Relaxed structures: CdMgSSe

In CdMgSSe, one Cd atom in 9 was replaced by Ag or In. All runs used one cell of 36 atoms, in which the atoms and the lattice relaxed.

Ag substituting for Cd in CdMgSSe (P3m1), 1 in 9, spin-polarized, relaxed in PBE (VASP):
{"group": "R3m", "cell": {"a": 12.659, "c": 20.487}, "sites": [["Ag", "3a", 0, 0, 0.44], ["Cd", "3a", 0, 0, 0.1081], ["Cd", "3a", 0, 0, 0.7749], ["Cd", "18c", 0.0019, 0.3344, 0.1083], ["Mg", "9b", 0.2202, 0.1101, 0.6135], ["Mg", "9b", 0.2216, 0.1108, 0.2813], ["Mg", "9b", 0.2221, 0.4442, 0.6137], ["S", "9b", 0.2205, 0.1103, 0.4012], ["S", "9b", 0.222, 0.4441, 0.734], ["S", "9b", 0.2221, 0.4441, 0.4008], ["Se", "3a", 0, 0, 0.2386], ["Se", "3a", 0, 0, 0.5705], ["Se", "3a", 0, 0, 0.9057], ["Se", "18c", 0.0001, 0.3331, 0.2391]]}

In substituting for Cd in CdMgSSe (P3m1), 1 in 9, spin-polarized, relaxed in PBE (VASP):
{"group": "R3m", "cell": {"a": 12.741, "c": 20.522}, "sites": [["Cd", "3a", 0, 0, 0.1091], ["Cd", "3a", 0, 0, 0.7741], ["Cd", "18c", 0.0004, 0.3356, 0.4416], ["In", "3a", 0, 0, 0.4396], ["Mg", "9b", 0.2214, 0.4427, 0.9459], ["Mg", "9b", 0.2214, 0.1107, 0.9472], ["Mg", "9b", 0.2214, 0.4429, 0.2812], ["S", "9b", 0.2193, 0.4385, 0.0665], ["S", "9b", 0.2212, 0.1106, 0.0674], ["S", "9b", 0.2221, 0.4441, 0.4011], ["Se", "3a", 0, 0, 0.2404], ["Se", "3a", 0, 0, 0.5747], ["Se", "3a", 0, 0, 0.9053], ["Se", "18c", 0.0003, 0.3342, 0.2391]]}
